Relaxed structures: La2O3

In La2O3, one O atom in 18 (4-fold site) was replaced by N, F or Cl. All runs used one cell of 30 atoms, in which the atoms and the lattice relaxed.

F substituting for O (4-fold site) in La2O3 (P-3m1), 1 in 18, relaxed in PBE (Quantum ESPRESSO):
{"group": "P31m", "cell": {"a": 6.847, "c": 12.387}, "sites": [["F", "1a", 0, 0, 0.8246], ["La", "1a", 0, 0, 0.1248], ["La", "1a", 0, 0, 0.6145], ["La", "2b", "1/3", "2/3", 0.1265], ["La", "2b", "1/3", "2/3", 0.6256], ["La", "3c", 0, 0.334, 0.3747], ["La", "3c", 0, 0.3488, 0.88], ["O", "1a", 0, 0, 0.3231], ["O", "2b", "1/3", "2/3", 0.3224], ["O", "2b", "1/3", "2/3", 0.8228], ["O", "3c", 0, 0.3279, 0.6821], ["O", "3c", 0, 0.3332, 0.1747], ["O", "3c", 0, 0.6668, 0.9923], ["O", "3c", 0, 0.6696, 0.5024]]}

Cl substituting for O (4-fold site) in La2O3 (P-3m1), 1 in 18, relaxed in PBE (Quantum ESPRESSO):
{"group": "P31m", "cell": {"a": 6.957, "c": 12.406}, "sites": [["Cl", "1a", 0, 0, 0.8467], ["La", "1a", 0, 0, 0.1209], ["La", "1a", 0, 0, 0.6117], ["La", "2b", "1/3", "2/3", 0.1309], ["La", "2b", "1/3", "2/3", 0.6203], ["La", "3c", 0, 0.3269, 0.3741], ["La", "3c", 0, 0.3859, 0.8791], ["O", "1a", 0, 0, 0.3173], ["O", "2b", "1/3", "2/3", 0.326], ["O", "2b", "1/3", "2/3", 0.8167], ["O", "3c", 0, 0.3292, 0.1783], ["O", "3c", 0, 0.3393, 0.673], ["O", "3c", 0, 0.6445, 0.0044], ["O", "3c", 0, 0.6887, 0.4962]]}
